Relaxed structures from a DFT study of H on Se's site in InSe (R3m)

They can include metastable forms and reference structures, such as a clean host or a free molecule. Learned potentials proposed many of the starting structures, and made any amorphous part.

A periodic cell (HIn64Se63, atomic moments summing to 0.5 μB), relaxed in r2SCAN+rVV10:
128
Lattice="-16.0767 0 0 -8.0384 -13.9229 0 -8.0384 -4.641 16.8348" pbc="T T T"
In -24.109 -13.917 2.773
In -20.091 -13.917 2.773
In -16.068 -13.912 2.761
In -12.053 -13.917 2.772
In -22.097 -10.435 2.773
In -18.079 -10.436 2.784
In -14.062 -10.437 2.785
In -10.047 -10.435 2.77
In -20.082 -6.956 2.766
In -16.07 -6.955 2.783
In -12.054 -6.956 2.77
In -8.031 -6.954 2.773
In -18.08 -3.477 2.773
In -14.062 -3.476 2.773
In -10.041 -3.479 2.766
In -6.022 -3.476 2.763
Se -20.091 -11.599 4.046
Se -16.071 -11.603 4.05
Se -12.051 -11.601 4.048
Se -8.035 -11.592 4.035
Se -18.081 -8.115 4.05
Se -14.059 -8.115 4.05
Se -10.044 -8.115 4.039
Se -6.017 -8.113 4.037
Se -16.071 -4.634 4.049
Se -12.05 -4.637 4.039
Se -8.03 -4.634 4.039
Se -4.016 -4.638 4.038
Se -14.061 -1.157 4.041
Se -10.037 -1.157 4.03
Se -6.027 -1.157 4.034
Se -2.005 -1.157 4.04
Se -12.092 -13.952 7.098
Se -24.112 -13.871 7.051
Se -20.084 -13.93 7.099
Se -16.079 -13.933 7.123
Se -22.092 -10.436 7.117
Se -18.09 -10.435 7.131
Se -14.076 -10.437 7.129
Se -10.059 -10.412 7.095
Se -12.078 -6.954 7.135
Se -8.039 -6.972 7.116
Se -16.09 -6.945 7.137
Se -10.048 -3.494 7.118
Se -6.033 -3.491 7.138
Se -20.088 -6.95 7.153
Se -14.083 -3.454 7.153
Se -18.086 -3.448 7.17
In -10.07 -12.753 8.332
In -12.08 -16.238 8.429
In -24.115 -16.146 8.386
In -22.094 -12.764 8.369
In -18.087 -12.765 8.381
In -14.07 -12.763 8.386
In -20.099 -9.278 8.408
In -16.081 -9.269 8.399
In -12.061 -9.279 8.4
In -8.036 -9.292 8.382
In -18.083 -5.775 8.424
In -14.08 -5.783 8.409
In -10.048 -5.812 8.391
In -6.043 -5.81 8.403
In -12.042 -2.313 8.395
In -8.048 -2.329 8.398
In -26.117 -13.05 11.148
In -28.191 -16.259 11.22
In -16.099 -16.264 11.189
In -20.101 -16.25 11.184
In -24.21 -15.877 11.182
In -22.026 -12.896 11.161
In -18.061 -12.763 11.168
In -14.085 -12.758 11.172
In -24.133 -9.37 11.166
In -20.116 -9.319 11.2
In -16.078 -9.253 11.186
In -12.038 -9.333 11.191
In -22.134 -5.844 11.19
In -10.049 -5.839 11.179
In -18.077 -5.742 11.214
In -14.1 -5.736 11.198
H -23.309 -14.114 11.786
Se -22.213 -17.274 12.393
Se -26.107 -10.633 12.378
Se -22.133 -10.566 12.435
Se -12.08 -6.969 12.437
Se -8.058 -7.046 12.448
Se -26.104 -17.304 12.462
Se -20.017 -13.945 12.483
Se -16.077 -13.938 12.452
Se -12.137 -13.949 12.494
Se -18.078 -10.447 12.45
Se -14.081 -10.444 12.451
Se -20.097 -6.971 12.45
Se -16.083 -6.938 12.47
Se -10.069 -3.521 12.453
Se -6.074 -3.532 12.471
Se -24.11 -16.22 15.541
Se -20.097 -16.243 15.549
Se -26.111 -12.771 15.545
Se -22.108 -12.771 15.547
Se -24.112 -9.29 15.547
Se -20.096 -9.279 15.543
Se -16.072 -9.279 15.543
Se -12.047 -9.279 15.537
Se -18.087 -5.794 15.544
Se -14.059 -5.792 15.536
Se -10.043 -5.802 15.549
Se -28.131 -16.241 15.556
Se -16.075 -16.24 15.551
Se -18.08 -12.759 15.551
Se -14.065 -12.759 15.551
Se -22.105 -5.802 15.55
In -24.108 -18.553 16.802
In -26.122 -15.082 16.831
In -22.098 -15.082 16.831
In -18.086 -15.081 16.818
In -14.065 -15.079 16.821
In -24.109 -11.603 16.828
In -20.092 -11.599 16.813
In -16.071 -11.594 16.821
In -12.047 -11.597 16.808
In -26.117 -8.121 16.818
In -22.105 -8.122 16.819
In -18.081 -8.118 16.812
In -14.058 -8.115 16.806
In -20.096 -4.639 16.821
In -12.051 -4.639 16.818
In -8.035 -4.638 16.819

A periodic cell (HIn24Se23, atomic moments summing to 0.5 μB), relaxed in r2SCAN+rVV10:
48
Lattice="-8.0384 2.3205 -8.4174 -2.0096 -8.1217 -8.4174 -10.048 1.1602 8.4174" pbc="T T T"
In -10.062 -5.813 -14
Se -10.002 -3.487 -12.729
Se -10.15 -5.854 -9.868
Se -6.028 -5.81 -9.736
Se -12.082 -2.328 -9.69
Se -8.048 -2.298 -9.737
In -8.158 -4.701 -8.575
In -12.084 -4.686 -8.504
In -4.077 -4.652 -8.368
In -16.11 -4.649 -8.394
In -14.087 -1.176 -8.401
In -10.05 -1.178 -8.441
In -6.07 -1.169 -8.386
In -8.062 2.313 -8.373
In -7.25 -4.181 -6.024
In -12.01 -4.787 -5.715
In -10.028 -1.197 -5.66
In -16.064 -4.616 -5.606
In -3.993 -4.649 -5.574
In -14.042 -1.154 -5.607
In -18.068 -1.147 -5.604
In -6.021 -1.116 -5.589
H -10.66 -6.152 -5.222
Se -14.027 -5.799 -4.363
Se -12.002 -2.455 -4.409
Se -10.106 1.125 -4.382
Se -14.166 1.268 -4.435
Se -6.04 -5.822 -4.312
Se -16.043 -2.295 -4.33
Se -8.051 -2.305 -4.323
Se -4.016 -2.311 -4.317
Se -6.003 1.206 -4.304
Se -10.112 -1.194 -1.289
Se -6.05 -1.175 -1.257
Se -2.02 -1.161 -1.258
Se -16.108 2.345 -1.256
Se -12.127 2.292 -1.285
Se -12.08 -4.663 -1.238
Se -8.073 -4.648 -1.246
Se -14.106 -1.176 -1.234
In -8.095 0.007 -0.085
In -10.085 -3.492 0.025
In -12.094 -0.014 0.013
In -4.035 0.016 -0.019
In -8.16 0.124 2.707
In -12.08 -0.009 2.801
In -4.041 0.04 2.76
Se -10.034 -1.119 4.07

A periodic cell (HIn24Se23, atomic moments summing to 0.5 μB), relaxed in r2SCAN+rVV10:
48
Lattice="-8.0384 2.3205 -8.4174 -2.0096 -8.1217 -8.4174 -10.048 1.1602 8.4174" pbc="T T T"
In -10.07 -5.817 -14.037
Se -10.003 -3.468 -12.796
Se -10.035 -5.746 -9.779
Se -6.015 -5.812 -9.723
Se -12.06 -2.293 -9.709
Se -8.027 -2.32 -9.703
In -12.06 -4.639 -8.488
In -16.074 -4.631 -8.425
In -8.023 -4.648 -8.444
In -10.037 -1.16 -8.431
In -12.065 -4.898 -5.667
In -3.966 -4.648 -5.673
In -7.94 -4.775 -5.646
In -16.117 -4.635 -5.638
In -14.07 -1.155 -5.624
In -10.056 -1.235 -5.649
In -6.056 -1.198 -5.645
In -12.06 2.283 -5.635
H -9.242 -5.962 -4.989
Se -5.909 -5.846 -4.358
Se -12.046 -2.476 -4.441
Se -8.054 -2.441 -4.391
Se -4.05 -2.356 -4.357
Se -16.069 -2.317 -4.352
Se -10.061 1.092 -4.366
Se -6.056 1.122 -4.363
Se -14.173 1.252 -4.443
Se -14.151 -5.824 -4.334
Se -12.02 -4.647 -1.281
Se -8.041 -4.641 -1.294
Se -2.006 -1.162 -1.285
Se -14.057 -1.149 -1.302
Se -16.079 2.347 -1.282
Se -12.083 2.299 -1.293
Se -10.037 -1.134 -1.249
Se -6.05 -1.146 -1.247
In -14.056 -3.478 -0.046
In -10.026 -3.466 0.005
In -6.034 -3.48 -0.001
In -16.068 0.009 -0.025
In -12.07 -0.002 0.017
In -4.009 0.002 -0.005
In -0.008 0.001 0.008
In -8.039 0.097 -0.017
In -10.007 -3.421 2.794
In -12.094 -0.016 2.812
In -8.13 0.369 2.785
Se -10.011 -1.074 4.061

A periodic cell (HIn24Se23, charge +1), relaxed in HSE06:
48
Lattice="-8.0384 2.3205 -8.4174 -2.0096 -8.1217 -8.4174 -10.048 1.1602 8.4174" pbc="T T T"
In -10.064 -5.813 -14.026
Se -10.05 -3.48 -12.775
Se -10.097 -5.828 -9.752
Se -6.007 -5.826 -9.702
Se -12.082 -2.321 -9.65
Se -8.043 -2.288 -9.689
In -8.079 -4.669 -8.618
In -12.077 -4.656 -8.448
In -16.084 -4.643 -8.387
In -14.08 -1.176 -8.357
In -10.066 -1.161 -8.412
In -8.054 2.311 -8.391
In -7.73 -4.473 -5.844
In -12.036 -4.777 -5.666
In -16.063 -4.635 -5.602
In -3.991 -4.634 -5.635
In -18.073 -1.151 -5.601
In -14.051 -1.174 -5.563
In -10.054 -1.177 -5.634
In -6.002 -1.127 -5.639
H -10.571 -6.102 -5.193
Se -6.052 -5.798 -4.374
Se -11.993 -2.449 -4.373
Se -8.029 -2.355 -4.383
Se -4.031 -2.33 -4.361
Se -10.075 1.137 -4.362
Se -6.026 1.16 -4.352
Se -14.146 1.251 -4.395
Se -14.039 -5.822 -4.349
Se -16.072 -2.321 -4.327
Se -14.072 -1.159 -1.263
Se -10.073 -1.176 -1.255
Se -12.086 2.309 -1.252
Se -16.083 2.351 -1.251
Se -12.047 -4.655 -1.235
Se -8.048 -4.645 -1.217
Se -6.044 -1.184 -1.219
Se -2.018 -1.168 -1.247
In -14.065 -3.477 -0.012
In -10.054 -3.48 0.032
In -16.067 0.023 -0.016
In -12.071 -0.006 0.013
In -8.067 -0.005 -0.033
In -4.025 -0.014 0.001
In -12.074 -0.016 2.8
In -4.032 -0.01 2.78
In -8.143 0.075 2.752
Se -10.043 -1.129 4.081

A periodic cell (HIn24Se23, net moment 1 μB), relaxed in HSE06:
48
Lattice="-8.0384 2.3205 -8.4174 -2.0096 -8.1217 -8.4174 -10.048 1.1602 8.4174" pbc="T T T"
In -10.047 -5.813 -14.045
Se -9.982 -3.466 -12.815
Se -10.088 -5.741 -9.758
Se -6.013 -5.833 -9.699
Se -12.088 -2.294 -9.688
Se -8.039 -2.31 -9.694
In -8.05 -4.658 -8.486
In -12.1 -4.621 -8.452
In -16.095 -4.635 -8.408
In -10.059 -1.167 -8.434
In -8.036 -4.979 -5.667
In -12.17 -4.743 -5.666
In -3.966 -4.656 -5.669
In -10.021 -1.263 -5.656
In -16.145 -4.643 -5.625
In -14.062 -1.155 -5.602
In -6.053 -1.245 -5.644
In -12.001 2.255 -5.622
H -10.869 -5.962 -5.059
Se -8.051 -2.554 -4.476
Se -5.906 -5.87 -4.374
Se -12.034 -2.419 -4.396
Se -4.006 -2.352 -4.39
Se -16.073 -2.317 -4.361
Se -10.007 1.061 -4.384
Se -6.064 1.092 -4.381
Se -14.089 1.224 -4.395
Se -14.162 -5.806 -4.349
Se -12.027 -4.643 -1.26
Se -8.046 -4.637 -1.25
Se -14.063 -1.154 -1.274
Se -2.006 -1.167 -1.267
Se -16.085 2.334 -1.262
Se -12.098 2.32 -1.273
Se -10.041 -1.133 -1.231
Se -6.059 -1.139 -1.218
In -14.063 -3.482 -0.035
In -10.039 -3.46 0.016
In -6.044 -3.469 0.023
In -16.078 0.001 -0.016
In -12.073 0.014 0.012
In -4.007 -0.016 0.01
In -0.009 0.001 0.005
In -8.055 0.104 -0.018
In -9.992 -3.395 2.798
In -12.051 0.006 2.799
In -7.941 0.369 2.775
Se -9.925 -1.02 3.988

A periodic cell (HIn24Se23, charge -1), relaxed in HSE06:
48
Lattice="-8.0384 2.3205 -8.4174 -2.0096 -8.1217 -8.4174 -10.048 1.1602 8.4174" pbc="T T T"
In -10.112 -5.831 -14.039
Se -10.003 -3.488 -12.841
Se -10.051 -5.756 -9.658
Se -6.063 -5.798 -9.653
Se -12.078 -2.321 -9.664
Se -8.049 -2.35 -9.64
In -16.081 -4.636 -8.456
In -10.069 -1.177 -8.416
In -14.064 -1.148 -8.398
In -8.063 -4.659 -8.317
In -12.101 -4.641 -8.34
In -16.105 -4.624 -5.677
In -3.946 -4.646 -5.709
In -6.036 -1.143 -5.69
In -10.071 -1.242 -5.638
In -14.04 -1.138 -5.602
In -11.94 -5.082 -5.54
In -7.934 -4.695 -5.52
H -9.098 -5.623 -4.602
Se -12.022 -2.531 -4.451
Se -14.255 1.316 -4.491
Se -14.207 -5.851 -4.37
Se -5.842 -5.828 -4.384
Se -4.084 -2.362 -4.406
Se -16.062 -2.316 -4.401
Se -8.001 -2.306 -4.402
Se -10.113 1.093 -4.395
Se -6.057 1.161 -4.416
Se -12.04 -4.669 -1.282
Se -8.03 -4.629 -1.277
Se -14.071 -1.147 -1.306
Se -12.083 2.306 -1.28
Se -16.11 2.358 -1.285
Se -2.038 -1.172 -1.249
Se -10.055 -1.134 -1.246
Se -6.079 -1.139 -1.207
In -14.066 -3.476 -0.069
In -16.083 0.015 -0.056
In -10.041 -3.465 -0.033
In -12.08 0.003 -0.001
In -4.044 -0.003 0.011
In -0.038 -0.01 0.011
In -8.074 0.062 0.106
In -10.013 -3.461 2.745
In -12.13 -0.035 2.794
In -4.076 -0.005 2.79
In -8.356 0.505 2.905
Se -10.121 -1.19 4.037

A periodic cell (HIn24Se23, charge -3), relaxed in HSE06:
48
Lattice="-8.0384 2.3205 -8.4174 -2.0096 -8.1217 -8.4174 -10.048 1.1602 8.4174" pbc="T T T"
In -10.089 -5.815 -14.076
Se -10.072 -3.483 -12.879
Se -12.045 -2.287 -9.783
Se -6.04 -5.809 -9.749
Se -8.08 -2.326 -9.704
Se -10.002 -5.742 -9.589
In -4.073 -4.655 -8.478
In -16.059 -4.642 -8.507
In -10.073 -1.172 -8.437
In -12.099 -4.593 -8.343
In -7.963 -4.609 -8.156
In -16.041 -4.663 -5.719
In -4.109 -4.663 -5.689
In -14 -1.214 -5.702
In -6.08 -1.151 -5.715
In -11.615 -4.956 -5.558
In -10.082 -1.182 -5.633
In -8.579 -4.695 -5.267
Se -14.066 -5.786 -4.464
Se -16.061 -2.342 -4.48
Se -4.07 -2.314 -4.473
Se -14.112 1.073 -4.47
Se -6.022 1.193 -4.465
H -9.004 -6.523 -4.355
Se -6.062 -5.749 -4.4
Se -12.048 -2.429 -4.441
Se -10.113 1.184 -4.447
Se -8.021 -2.128 -4.329
Se -12.077 2.32 -1.362
Se -12.044 -4.626 -1.293
Se -8.043 -4.62 -1.325
Se -14.074 -1.156 -1.296
Se -2.034 -1.141 -1.256
Se -16.105 2.341 -1.32
Se -9.977 -1.079 -1.174
Se -6.091 -1.107 -1.187
In -5.986 -3.476 -0.066
In -16.129 -0.011 -0.078
In -12.073 -6.95 -0.027
In -10.034 -3.441 -0.043
In -12.068 0.041 -0.039
In -4.045 0.048 0.005
In -8.015 0.155 0.29
In -10.049 -3.487 2.732
In -12.078 0.027 2.749
In -4.135 0.066 2.797
In -8.238 0.468 3.16
Se -10.171 -1.242 4.035

A periodic cell (HIn24Se23, charge -2, net moment 1 μB), relaxed in HSE06:
48
Lattice="-8.0384 2.3205 -8.4174 -2.0096 -8.1217 -8.4174 -10.048 1.1602 8.4174" pbc="T T T"
In -10.089 -5.833 -14.075
Se -10.022 -3.515 -12.846
Se -6.064 -5.811 -9.673
Se -12.089 -2.276 -9.734
Se -8.077 -2.335 -9.67
Se -10.106 -5.746 -9.625
In -16.077 -4.656 -8.497
In -8.088 -4.648 -8.353
In -10.1 -1.174 -8.428
In -12.187 -4.586 -8.325
In -16.064 -4.662 -5.712
In -3.958 -4.646 -5.71
In -6.066 -1.18 -5.687
In -8.064 -4.733 -5.556
In -10.1 -1.241 -5.637
In -14.035 -1.14 -5.63
In -11.773 -4.939 -5.514
H -8.931 -6.01 -4.607
Se -14.125 -5.819 -4.422
Se -5.874 -5.8 -4.41
Se -12.07 -2.416 -4.396
Se -16.07 -2.347 -4.448
Se -8.041 -2.341 -4.398
Se -4.066 -2.337 -4.439
Se -10.066 1.105 -4.414
Se -14.156 1.2 -4.42
Se -6.043 1.151 -4.447
Se -12.11 2.299 -1.37
Se -12.044 -4.65 -1.31
Se -8.042 -4.629 -1.289
Se -14.09 -1.158 -1.306
Se -2.056 -1.156 -1.254
Se -16.126 2.334 -1.312
Se -9.993 -1.093 -1.176
Se -6.133 -1.092 -1.158
In -14.078 -3.484 -0.071
In -16.109 -0.002 -0.055
In -10.047 -3.454 -0.035
In -6.025 -3.454 -0.003
In -12.082 0.027 -0.037
In -4.063 0 0.032
In -0.038 0.001 -0.024
In -8.067 0.149 0.313
In -10.036 -3.477 2.739
In -12.09 -0.002 2.755
In -4.077 -0.012 2.818
In -8.262 0.6 3.193
Se -10.169 -1.234 4.035

A periodic cell (HIn24Se23, charge +1), relaxed in DD-RSH-CAM:
48
Lattice="-8.0384 2.3205 -8.4174 -2.0096 -8.1217 -8.4174 -10.048 1.1602 8.4174" pbc="T T T"
In -10.064 -5.813 -14.017
Se -10.049 -3.48 -12.765
Se -10.097 -5.828 -9.762
Se -6.006 -5.826 -9.712
Se -12.083 -2.32 -9.661
Se -8.043 -2.287 -9.699
In -8.079 -4.668 -8.629
In -12.077 -4.656 -8.457
In -16.084 -4.643 -8.396
In -14.08 -1.176 -8.366
In -10.067 -1.161 -8.421
In -8.055 2.311 -8.4
In -7.74 -4.479 -5.834
In -12.035 -4.775 -5.657
In -16.062 -4.635 -5.593
In -3.992 -4.636 -5.625
In -18.073 -1.15 -5.592
In -14.051 -1.175 -5.553
In -10.054 -1.178 -5.625
In -6.003 -1.128 -5.63
H -10.563 -6.098 -5.182
Se -6.054 -5.798 -4.364
Se -11.992 -2.449 -4.362
Se -8.029 -2.358 -4.373
Se -4.032 -2.33 -4.35
Se -10.076 1.136 -4.352
Se -14.145 1.251 -4.384
Se -14.038 -5.822 -4.339
Se -16.071 -2.32 -4.317
Se -6.025 1.16 -4.341
Se -14.072 -1.159 -1.274
Se -10.073 -1.175 -1.265
Se -2.018 -1.168 -1.257
Se -12.086 2.31 -1.262
Se -16.084 2.352 -1.262
Se -12.047 -4.655 -1.245
Se -8.049 -4.644 -1.228
Se -6.044 -1.184 -1.23
In -14.066 -3.477 -0.022
In -10.054 -3.48 0.023
In -16.067 0.023 -0.026
In -12.071 -0.006 0.003
In -8.067 -0.004 -0.042
In -4.026 -0.014 -0.007
In -12.074 -0.016 2.81
In -4.032 -0.009 2.789
In -8.141 0.076 2.762
Se -10.042 -1.129 4.091

A periodic cell (HIn24Se23, net moment 1 μB), relaxed in DD-RSH-CAM:
48
Lattice="-8.0384 2.3205 -8.4174 -2.0096 -8.1217 -8.4174 -10.048 1.1602 8.4174" pbc="T T T"
In -10.047 -5.813 -14.035
Se -9.982 -3.466 -12.805
Se -10.086 -5.742 -9.767
Se -6.014 -5.833 -9.71
Se -12.088 -2.294 -9.698
Se -8.04 -2.308 -9.706
In -8.048 -4.655 -8.496
In -12.099 -4.621 -8.462
In -16.094 -4.634 -8.417
In -10.059 -1.167 -8.443
In -8.036 -4.976 -5.659
In -12.171 -4.742 -5.658
In -3.966 -4.656 -5.66
In -16.144 -4.644 -5.616
In -10.022 -1.263 -5.647
In -14.061 -1.156 -5.593
In -6.053 -1.245 -5.634
In -12.002 2.255 -5.612
H -10.864 -5.965 -5.049
Se -8.051 -2.554 -4.465
Se -5.907 -5.87 -4.364
Se -12.033 -2.419 -4.385
Se -4.006 -2.353 -4.379
Se -16.073 -2.318 -4.351
Se -10.007 1.061 -4.373
Se -6.064 1.092 -4.371
Se -14.09 1.223 -4.386
Se -14.161 -5.807 -4.338
Se -12.028 -4.643 -1.27
Se -8.047 -4.638 -1.261
Se -14.063 -1.153 -1.285
Se -2.007 -1.167 -1.278
Se -16.085 2.335 -1.272
Se -12.097 2.32 -1.283
Se -10.042 -1.134 -1.242
Se -6.059 -1.139 -1.228
In -14.063 -3.482 -0.045
In -10.039 -3.46 0.007
In -6.045 -3.469 0.013
In -16.078 0.001 -0.025
In -12.073 0.014 0.003
In -4.008 -0.016 0.001
In -0.01 0.001 -0.004
In -8.056 0.102 -0.025
In -9.991 -3.395 2.807
In -12.05 0.006 2.809
In -7.942 0.37 2.786
Se -9.925 -1.02 3.998

A periodic cell (HIn24Se23, charge -1), relaxed in DD-RSH-CAM:
48
Lattice="-8.0384 2.3205 -8.4174 -2.0096 -8.1217 -8.4174 -10.048 1.1602 8.4174" pbc="T T T"
In -10.112 -5.831 -14.029
Se -10.003 -3.488 -12.83
Se -10.051 -5.756 -9.669
Se -6.063 -5.798 -9.664
Se -8.05 -2.35 -9.651
Se -12.078 -2.321 -9.675
In -16.081 -4.636 -8.465
In -10.069 -1.177 -8.425
In -8.063 -4.658 -8.326
In -12.101 -4.641 -8.349
In -16.105 -4.624 -5.667
In -3.946 -4.646 -5.699
In -6.036 -1.143 -5.68
In -10.071 -1.242 -5.628
In -14.04 -1.138 -5.592
In -11.94 -5.082 -5.53
In -7.933 -4.695 -5.51
H -9.098 -5.623 -4.591
Se -14.255 1.316 -4.48
Se -14.206 -5.851 -4.359
Se -5.842 -5.828 -4.373
Se -12.022 -2.531 -4.44
Se -4.083 -2.362 -4.395
Se -16.062 -2.316 -4.39
Se -8.001 -2.306 -4.391
Se -10.113 1.093 -4.384
Se -6.057 1.161 -4.405
Se -12.04 -4.669 -1.293
Se -8.03 -4.629 -1.288
Se -2.038 -1.172 -1.26
Se -14.071 -1.147 -1.317
Se -10.055 -1.134 -1.257
Se -12.083 2.306 -1.291
Se -16.11 2.359 -1.296
Se -6.079 -1.139 -1.218
In -14.066 -3.475 -0.079
In -16.083 0.015 -0.066
In -10.041 -3.464 -0.043
In -6.026 -3.468 0.01
In -12.08 0.003 -0.01
In -4.044 -0.003 0.002
In -0.038 -0.01 0.002
In -8.074 0.063 0.097
In -10.013 -3.461 2.755
In -12.13 -0.035 2.803
In -4.076 -0.005 2.8
In -8.356 0.505 2.914
Se -10.121 -1.19 4.048

A periodic cell (HIn24Se23, charge -3), relaxed in DD-RSH-CAM:
48
Lattice="-8.0384 2.3205 -8.4174 -2.0096 -8.1217 -8.4174 -10.048 1.1602 8.4174" pbc="T T T"
In -10.089 -5.815 -14.066
Se -10.073 -3.483 -12.87
Se -6.041 -5.81 -9.764
Se -12.046 -2.288 -9.794
Se -8.081 -2.327 -9.714
Se -9.999 -5.739 -9.591
In -4.076 -4.655 -8.488
In -16.059 -4.642 -8.516
In -12.101 -4.592 -8.352
In -10.074 -1.172 -8.446
In -7.954 -4.607 -8.164
In -16.041 -4.662 -5.71
In -4.11 -4.661 -5.68
In -14.003 -1.214 -5.694
In -6.079 -1.153 -5.707
In -11.62 -4.953 -5.55
In -10.083 -1.184 -5.623
In -8.576 -4.696 -5.259
Se -14.067 -5.785 -4.453
Se -16.061 -2.342 -4.47
Se -4.068 -2.313 -4.463
Se -14.116 1.074 -4.461
Se -6.022 1.192 -4.456
Se -6.064 -5.748 -4.39
Se -12.052 -2.428 -4.43
Se -10.115 1.183 -4.438
H -8.989 -6.52 -4.342
Se -8.02 -2.132 -4.319
Se -12.076 2.321 -1.372
Se -12.045 -4.626 -1.303
Se -8.044 -4.62 -1.336
Se -14.074 -1.155 -1.306
Se -2.034 -1.14 -1.265
Se -16.105 2.34 -1.332
Se -9.976 -1.077 -1.183
Se -6.09 -1.107 -1.2
In -5.987 -3.476 -0.076
In -10.035 -3.44 -0.052
In -16.13 -0.012 -0.088
In -12.072 -6.949 -0.036
In -12.068 0.042 -0.048
In -4.045 0.049 -0.005
In -8.012 0.151 0.282
In -10.049 -3.489 2.74
In -12.076 0.027 2.758
In -4.138 0.067 2.807
In -8.24 0.466 3.172
Se -10.17 -1.246 4.045

A periodic cell (HIn24Se23, charge -2, net moment 1 μB), relaxed in DD-RSH-CAM:
48
Lattice="-8.0384 2.3205 -8.4174 -2.0096 -8.1217 -8.4174 -10.048 1.1602 8.4174" pbc="T T T"
In -10.089 -5.834 -14.065
Se -10.022 -3.515 -12.837
Se -6.064 -5.813 -9.688
Se -12.089 -2.277 -9.744
Se -8.078 -2.333 -9.682
Se -10.106 -5.746 -9.628
In -16.077 -4.656 -8.507
In -8.083 -4.647 -8.362
In -10.101 -1.175 -8.436
In -12.189 -4.584 -8.334
In -16.063 -4.662 -5.703
In -3.96 -4.646 -5.701
In -6.066 -1.181 -5.678
In -10.099 -1.244 -5.627
In -14.037 -1.141 -5.622
In -11.771 -4.932 -5.508
In -8.072 -4.732 -5.548
H -8.929 -6.034 -4.594
Se -14.121 -5.816 -4.413
Se -5.88 -5.797 -4.401
Se -12.072 -2.415 -4.385
Se -16.071 -2.347 -4.437
Se -8.04 -2.341 -4.385
Se -4.064 -2.336 -4.429
Se -10.069 1.104 -4.405
Se -14.16 1.2 -4.411
Se -6.041 1.151 -4.437
Se -12.109 2.3 -1.382
Se -12.044 -4.65 -1.32
Se -8.043 -4.629 -1.301
Se -14.09 -1.158 -1.316
Se -2.056 -1.156 -1.263
Se -16.126 2.334 -1.324
Se -9.99 -1.091 -1.183
Se -6.134 -1.092 -1.168
In -14.08 -3.485 -0.08
In -16.11 -0.002 -0.064
In -10.047 -3.454 -0.044
In -6.027 -3.455 -0.012
In -12.082 0.028 -0.046
In -4.064 0.001 0.023
In -0.037 0.002 -0.032
In -8.064 0.148 0.306
In -10.035 -3.476 2.748
In -12.088 0 2.764
In -4.079 -0.01 2.828
In -8.256 0.6 3.204
Se -10.162 -1.23 4.043

A periodic cell (HIn24Se23, net moment 1 μB), relaxed in HSE06:
48
Lattice="-8.0384 2.3205 -8.4174 -2.0096 -8.1217 -8.4174 -10.048 1.1602 8.4174" pbc="T T T"
In -10.074 -5.822 -14.04
Se -10.009 -3.471 -12.816
Se -10.026 -5.743 -9.763
Se -6.016 -5.807 -9.711
Se -12.065 -2.295 -9.682
Se -8.026 -2.314 -9.684
In -12.058 -4.648 -8.492
In -2.022 -8.115 -8.412
In -16.071 -4.629 -8.427
In -8.017 -4.639 -8.443
In -10.039 -1.165 -8.422
In -12.077 -4.893 -5.678
In -7.931 -4.773 -5.653
In -3.972 -4.645 -5.674
In -16.11 -4.638 -5.639
In -10.059 -1.238 -5.647
In -6.062 -1.198 -5.641
In -14.071 -1.148 -5.628
In -12.061 2.278 -5.632
H -9.256 -5.946 -5.014
Se -12.049 -2.476 -4.472
Se -14.177 1.25 -4.454
Se -5.907 -5.851 -4.375
Se -14.148 -5.827 -4.351
Se -8.055 -2.444 -4.41
Se -4.049 -2.352 -4.375
Se -16.071 -2.314 -4.377
Se -10.063 1.091 -4.389
Se -6.053 1.125 -4.376
Se -12.021 -4.638 -1.264
Se -8.034 -4.636 -1.273
Se -14.057 -1.157 -1.279
Se -2.008 -1.169 -1.256
Se -16.084 2.343 -1.253
Se -12.084 2.296 -1.28
Se -10.043 -1.132 -1.232
Se -6.036 -1.143 -1.224
In -14.059 -3.483 -0.037
In -10.025 -3.463 0.003
In -6.034 -3.476 0.01
In -16.065 0.003 -0.015
In -12.074 -0.001 0.021
In -4.002 0.011 0.003
In -8.036 0.096 -0.025
In -10.012 -3.419 2.795
In -12.085 -0.018 2.811
In -8.124 0.355 2.77
Se -10.002 -1.074 4.039

A periodic cell (HIn24Se23, net moment 1 μB), relaxed in DD-RSH-CAM:
48
Lattice="-8.0384 2.3205 -8.4174 -2.0096 -8.1217 -8.4174 -10.048 1.1602 8.4174" pbc="T T T"
In -10.073 -5.823 -14.03
Se -10.009 -3.471 -12.806
Se -10.029 -5.745 -9.771
Se -6.017 -5.807 -9.721
Se -12.065 -2.294 -9.695
Se -8.026 -2.313 -9.694
In -12.061 -4.645 -8.502
In -8.02 -4.64 -8.454
In -2.023 -8.115 -8.42
In -16.07 -4.629 -8.436
In -10.04 -1.165 -8.432
In -12.076 -4.89 -5.669
In -3.972 -4.645 -5.665
In -7.928 -4.772 -5.646
In -16.109 -4.638 -5.63
In -10.058 -1.238 -5.638
In -6.062 -1.197 -5.631
In -14.07 -1.148 -5.619
In -12.062 2.277 -5.622
H -9.26 -5.95 -5.004
Se -12.049 -2.475 -4.461
Se -5.907 -5.852 -4.364
Se -8.055 -2.445 -4.4
Se -4.049 -2.352 -4.365
Se -16.07 -2.315 -4.366
Se -10.063 1.09 -4.379
Se -6.052 1.125 -4.365
Se -14.177 1.249 -4.443
Se -14.147 -5.826 -4.341
Se -12.021 -4.638 -1.274
Se -8.035 -4.636 -1.284
Se -14.057 -1.157 -1.29
Se -2.009 -1.169 -1.266
Se -16.084 2.344 -1.263
Se -12.084 2.296 -1.292
Se -10.042 -1.132 -1.242
Se -6.036 -1.144 -1.235
In -14.06 -3.483 -0.047
In -10.025 -3.464 -0.005
In -6.034 -3.476 0
In -16.065 0.004 -0.025
In -12.073 -0.001 0.012
In -4.003 0.011 -0.006
In -8.036 0.095 -0.032
In -10.011 -3.418 2.805
In -12.084 -0.018 2.821
In -8.122 0.356 2.781
Se -10 -1.074 4.05
